Relaxed structures: Cd2In3GaO8

In Cd2In3GaO8, every Cd atom was replaced by Mg or Zn. Each began in the structure of Cd2In3GaO8, and the atoms and the lattice relaxed within its symmetry.

Cd2In3GaO8 (R-3m), relaxed in r2SCAN:
{"group": "R-3m", "cell": {"a": 6.453, "c": 15.429}, "sites": [["Cd", "6c", 0, 0, 0.1233], ["Ga", "3b", 0, 0, 0.5], ["In", "9e", 0, 0.5, 0], ["O", "6c", 0, 0, 0.2632], ["O", "18h", 0.0465, 0.5232, 0.2482]]}

Cd2In3GaO8 (R-3m), relaxed in PBEsol:
{"group": "R-3m", "cell": {"a": 6.445, "c": 15.438}, "sites": [["Cd", "6c", 0, 0, 0.1234], ["Ga", "3b", 0, 0, 0.5], ["In", "9e", 0, 0.5, 0], ["O", "6c", 0, 0, 0.2628], ["O", "18h", 0.0454, 0.5227, 0.2481]]}

Cd2In3GaO8 (R-3m), relaxed in r2SCAN+D4:
{"group": "R-3m", "cell": {"a": 6.438, "c": 15.383}, "sites": [["Cd", "6c", 0, 0, 0.1231], ["Ga", "3b", 0, 0, 0.5], ["In", "9e", 0, 0.5, 0], ["O", "6c", 0, 0, 0.2631], ["O", "18h", 0.0463, 0.5231, 0.2482]]}

Mg2In3GaO8 (R-3m), relaxed in r2SCAN+D4:
{"group": "R-3m", "cell": {"a": 6.236, "c": 15.072}, "sites": [["Ga", "3b", 0, 0, 0.5], ["In", "9e", 0, 0.5, 0], ["Mg", "6c", 0, 0, 0.1265], ["O", "6c", 0, 0, 0.2564], ["O", "18h", 0.0273, 0.5136, 0.2461]]}

Zn2In3GaO8 (R-3m), relaxed in r2SCAN:
{"group": "R-3m", "cell": {"a": 6.239, "c": 15.082}, "sites": [["Ga", "3b", 0, 0, 0.5], ["In", "9e", 0, 0.5, 0], ["O", "6c", 0, 0, 0.2563], ["O", "18h", 0.028, 0.514, 0.2462], ["Zn", "6c", 0, 0, 0.1261]]}

Zn2In3GaO8 (R-3m), relaxed in r2SCAN+D4:
{"group": "R-3m", "cell": {"a": 6.223, "c": 15.043}, "sites": [["Ga", "3b", 0, 0, 0.5], ["In", "9e", 0, 0.5, 0], ["O", "6c", 0, 0, 0.2561], ["O", "18h", 0.0277, 0.5138, 0.2461], ["Zn", "6c", 0, 0, 0.1259]]}

Mg2In3GaO8 (R-3m), held on the lattice of Cd2In3GaO8, relaxed in r2SCAN:
{"group": "R-3m", "cell": {"a": 6.453, "c": 15.429}, "sites": [["Ga", "3b", 0, 0, 0.5], ["In", "9e", 0, 0.5, 0], ["Mg", "6c", 0, 0, 0.1276], ["O", "6c", 0, 0, 0.2581], ["O", "18h", 0.0323, 0.5162, 0.2471]]}

Mg2In3GaO8 (R-3m), held on the lattice of Cd2In3GaO8, relaxed in PBEsol:
{"group": "R-3m", "cell": {"a": 6.445, "c": 15.438}, "sites": [["Ga", "3b", 0, 0, 0.5], ["In", "9e", 0, 0.5, 0], ["Mg", "6c", 0, 0, 0.1273], ["O", "6c", 0, 0, 0.258], ["O", "18h", 0.0318, 0.5159, 0.2471]]}

Mg2In3GaO8 (R-3m), held on the lattice of Cd2In3GaO8, relaxed in r2SCAN+D4:
{"group": "R-3m", "cell": {"a": 6.438, "c": 15.383}, "sites": [["Ga", "3b", 0, 0, 0.5], ["In", "9e", 0, 0.5, 0], ["Mg", "6c", 0, 0, 0.1274], ["O", "6c", 0, 0, 0.258], ["O", "18h", 0.0318, 0.5159, 0.2471]]}
